Relaxed structures: CsVCl3

Biaxial strain was applied to CsVCl3 in the (0001) plane. Positive strain is tensile. The atoms and the rest of the lattice relaxed, so that the only stress is the imposed one.

CsVCl3 (P63/mmc), spin-polarized, relaxed in r2SCAN (VASP) (doubtful: the run may have ended in a false, metastable or unconverged electronic or spin state):
{"group": "P6_3/mmc", "cell": {"a": 7.339, "c": 5.77}, "sites": [["Cl", "6h", 0.1569, 0.3137, 0.25], ["Cs", "2d", "1/3", "2/3", 0.75], ["V", "2a", 0, 0, 0]]}

CsVCl3 (P63/mmc), spin-polarized, relaxed in N12 (VASP) (doubtful: the run may have ended in a false, metastable or unconverged electronic or spin state):
{"group": "P6_3/mmc", "cell": {"a": 7.359, "c": 5.717}, "sites": [["Cl", "6h", 0.1534, 0.3067, 0.25], ["Cs", "2d", "1/3", "2/3", 0.75], ["V", "2a", 0, 0, 0]]}

CsVCl3 (P63/mmc), +0.5% biaxial strain in the (0001) plane, spin-polarized, relaxed in r2SCAN (VASP) (doubtful: the run may have ended in a false, metastable or unconverged electronic or spin state):
{"group": "P6_3/mmc", "cell": {"a": 7.376, "c": 5.762}, "sites": [["Cl", "6h", 0.1563, 0.3126, 0.25], ["Cs", "2d", "1/3", "2/3", 0.75], ["V", "2a", 0, 0, 0]]}

CsVCl3 (P63/mmc), +0.5% biaxial strain in the (0001) plane, spin-polarized, relaxed in PBEsol (GPAW) (doubtful: the run may have ended in a false, metastable or unconverged electronic or spin state):
{"group": "P6_3/mmc", "cell": {"a": 7.212, "c": 5.71}, "sites": [["Cl", "6h", 0.1567, 0.3134, 0.25], ["Cs", "2d", "1/3", "2/3", 0.75], ["V", "2a", 0, 0, 0]]}

CsVCl3 (P63/mmc), +0.5% biaxial strain in the (0001) plane, spin-polarized, relaxed in N12 (VASP) (doubtful: the run may have ended in a false, metastable or unconverged electronic or spin state):
{"group": "P6_3/mmc", "cell": {"a": 7.396, "c": 5.708}, "sites": [["Cl", "6h", 0.1529, 0.3057, 0.25], ["Cs", "2d", "1/3", "2/3", 0.75], ["V", "2a", 0, 0, 0]]}

CsVCl3 (P63/mmc), +1% biaxial strain in the (0001) plane, spin-polarized, relaxed in r2SCAN (VASP) (doubtful: the run may have ended in a false, metastable or unconverged electronic or spin state):
{"group": "P6_3/mmc", "cell": {"a": 7.412, "c": 5.753}, "sites": [["Cl", "6h", 0.1557, 0.3115, 0.25], ["Cs", "2d", "1/3", "2/3", 0.75], ["V", "2a", 0, 0, 0]]}

CsVCl3 (P63/mmc), +1% biaxial strain in the (0001) plane, spin-polarized, relaxed in PBEsol (GPAW) (doubtful: the run may have ended in a false, metastable or unconverged electronic or spin state):
{"group": "P6_3/mmc", "cell": {"a": 7.248, "c": 5.702}, "sites": [["Cl", "6h", 0.1561, 0.3123, 0.25], ["Cs", "2d", "1/3", "2/3", 0.75], ["V", "2a", 0, 0, 0]]}

CsVCl3 (P63/mmc), +1% biaxial strain in the (0001) plane, spin-polarized, relaxed in N12 (VASP) (doubtful: the run may have ended in a false, metastable or unconverged electronic or spin state):
{"group": "P6_3/mmc", "cell": {"a": 7.432, "c": 5.706}, "sites": [["Cl", "6h", 0.152, 0.304, 0.25], ["Cs", "2d", "1/3", "2/3", 0.75], ["V", "2a", 0, 0, 0]]}

CsVCl3 (P63/mmc), +1.5% biaxial strain in the (0001) plane, spin-polarized, relaxed in r2SCAN (VASP) (doubtful: the run may have ended in a false, metastable or unconverged electronic or spin state):
{"group": "P6_3/mmc", "cell": {"a": 7.449, "c": 5.744}, "sites": [["Cl", "6h", 0.1552, 0.3104, 0.25], ["Cs", "2d", "1/3", "2/3", 0.75], ["V", "2a", 0, 0, 0]]}

CsVCl3 (P63/mmc), +1.5% biaxial strain in the (0001) plane, spin-polarized, relaxed in PBEsol (GPAW) (doubtful: the run may have ended in a false, metastable or unconverged electronic or spin state):
{"group": "P6_3/mmc", "cell": {"a": 7.284, "c": 5.694}, "sites": [["Cl", "6h", 0.1556, 0.3113, 0.25], ["Cs", "2d", "1/3", "2/3", 0.75], ["V", "2a", 0, 0, 0]]}

CsVCl3 (P63/mmc), +1.5% biaxial strain in the (0001) plane, spin-polarized, relaxed in N12 (VASP) (doubtful: the run may have ended in a false, metastable or unconverged electronic or spin state):
{"group": "P6_3/mmc", "cell": {"a": 7.469, "c": 5.699}, "sites": [["Cl", "6h", 0.1514, 0.3028, 0.25], ["Cs", "2d", "1/3", "2/3", 0.75], ["V", "2a", 0, 0, 0]]}

CsVCl3 (P63/mmc), +1.5% biaxial strain in the (0001) plane, other dimensions held, spin-polarized, relaxed in r2SCAN (VASP) (doubtful: the run may have ended in a false, metastable or unconverged electronic or spin state):
{"group": "P6_3/mmc", "cell": {"a": 7.449, "c": 5.77}, "sites": [["Cl", "6h", 0.155, 0.3099, 0.25], ["Cs", "2d", "1/3", "2/3", 0.75], ["V", "2a", 0, 0, 0]]}

CsVCl3 (P63/mmc), +1.5% biaxial strain in the (0001) plane, other dimensions held, spin-polarized, relaxed in PBEsol (GPAW) (doubtful: the run may have ended in a false, metastable or unconverged electronic or spin state):
{"group": "P6_3/mmc", "cell": {"a": 7.284, "c": 5.718}, "sites": [["Cl", "6h", 0.1553, 0.3107, 0.25], ["Cs", "2d", "1/3", "2/3", 0.75], ["V", "2a", 0, 0, 0]]}

CsVCl3 (P63/mmc), +1.5% biaxial strain in the (0001) plane, other dimensions held, spin-polarized, relaxed in N12 (VASP) (doubtful: the run may have ended in a false, metastable or unconverged electronic or spin state):
{"group": "P6_3/mmc", "cell": {"a": 7.469, "c": 5.717}, "sites": [["Cl", "6h", 0.1513, 0.3025, 0.25], ["Cs", "2d", "1/3", "2/3", 0.75], ["V", "2a", 0, 0, 0]]}
